Relaxed structures: InGa2Al3As6

In InGa2Al3As6, one Ga atom in 4 (site 1 of 2) was replaced by Ge, Cd or Sn. All runs used one cell of 24 atoms, in which the atoms and the lattice relaxed.

InGa2Al3As6 (P1), relaxed in PBEsol (VASP):
24
Lattice="1.5297 4.4285 -6.6334 3.0647 -3.5444 -6.6335 -10.7462 -0.0009 0.0114" pbc="T T T"
Al -6.129 0.888 -13.232
As -2.426 -0.467 -10.818
As -6.143 0.885 -10.757
Al -6.874 -1.323 -9.937
In -0.018 -0.004 -9.942
Ga -3.881 1.32 -9.938
As -3.078 -2.66 -7.455
As -6.929 -1.333 -7.465
As -3.846 1.327 -7.455
As -7.696 2.653 -7.465
As 0.004 0.001 -7.346
As -0.763 3.988 -7.346
Ga -4.635 -0.892 -6.654
Ga -5.403 3.094 -6.654
Al -0.776 -2.216 -6.635
Al -8.426 0.446 -6.598
Al -1.543 1.77 -6.635
As -0.651 -2.193 -4.213
As -4.723 -0.909 -4.185
As -1.418 1.794 -4.213
As -8.441 0.443 -4.124
Al -9.171 -1.765 -3.304
In -2.315 -0.446 -3.309
Ga -6.179 0.878 -3.304

Ge substituting for Ga (site 1 of 2) in InGa2Al3As6 (P1), 1 in 4, relaxed in PBEsol (VASP):
24
Lattice="1.5402 4.4448 -6.656 3.0894 -3.5649 -6.6602 -10.7811 0.0115 0.0287" pbc="T T T"
Al -6.142 0.903 -13.26
As -2.425 -0.464 -10.806
As -6.158 0.894 -10.782
Al -6.888 -1.323 -9.962
In 0.012 -0.005 -9.977
Ga -3.89 1.343 -9.974
As -3.058 -2.617 -7.481
As -6.948 -1.333 -7.483
As -3.825 1.292 -7.493
As -7.736 2.671 -7.474
As 0.029 -0.004 -7.373
As -0.765 3.995 -7.373
Al -0.748 -2.225 -6.654
Ga -4.66 -0.896 -6.659
Al -1.526 1.767 -6.658
Ge -5.388 3.112 -6.656
Al -8.437 0.446 -6.594
As -0.644 -2.199 -4.223
As -4.735 -0.903 -4.192
As -1.426 1.798 -4.23
As -8.466 0.46 -4.117
Al -9.192 -1.758 -3.305
In -2.318 -0.449 -3.32
Ga -6.194 0.878 -3.308

Cd substituting for Ga (site 1 of 2) in InGa2Al3As6 (P1), 1 in 4, relaxed in PBEsol (VASP):
24
Lattice="1.5211 4.4488 -6.6319 3.0688 -3.5667 -6.631 -10.8276 0.0006 -0.0205" pbc="T T T"
As -6.216 0.895 -10.778
As -2.451 -0.471 -10.748
Al -6.943 -1.329 -9.961
In -0.039 -0.007 -9.918
Ga -3.936 1.317 -9.946
As -3.098 -2.604 -7.493
As -6.982 -1.34 -7.48
As -3.81 1.273 -7.481
As -7.926 2.648 -7.536
As 0.031 -0.014 -7.317
As -0.82 4.017 -7.347
Al -0.826 -2.217 -6.672
Ga -4.668 -0.896 -6.691
Cd -5.514 3.087 -6.726
Al 3.056 -3.557 -6.617
Al -8.494 0.445 -6.625
Al -1.54 1.759 -6.649
As -0.686 -2.211 -4.242
As -4.765 -0.912 -4.201
As -1.43 1.806 -4.206
As -8.505 0.445 -4.142
Al -9.282 -1.778 -3.347
In -2.344 -0.45 -3.32
Ga -6.236 0.889 -3.316

Sn substituting for Ga (site 1 of 2) in InGa2Al3As6 (P1), 1 in 4, relaxed in PBEsol (VASP):
24
Lattice="1.553 4.4882 -6.6745 3.1034 -3.5876 -6.6734 -10.8307 0.0036 0.0328" pbc="T T T"
As -2.423 -0.464 -10.757
As -6.186 0.899 -10.792
Al -6.91 -1.334 -9.975
In 0.042 0.013 -9.99
Ga -3.906 1.36 -10.005
As -3.046 -2.531 -7.526
As -6.985 -1.355 -7.49
As -3.764 1.217 -7.53
As -7.876 2.669 -7.52
As 0.048 0.007 -7.381
As -0.778 4.042 -7.394
Al -0.732 -2.217 -6.673
Ga -4.703 -0.907 -6.652
Al -1.492 1.792 -6.665
Sn -5.387 3.15 -6.719
Al 3.08 -3.565 -6.635
Al -8.477 0.428 -6.593
As -0.661 -2.211 -4.241
As -4.756 -0.919 -4.179
As -1.422 1.812 -4.23
As -8.511 0.453 -4.115
Al -9.249 -1.781 -3.333
In -2.326 -0.447 -3.33
Ga -6.229 0.878 -3.328
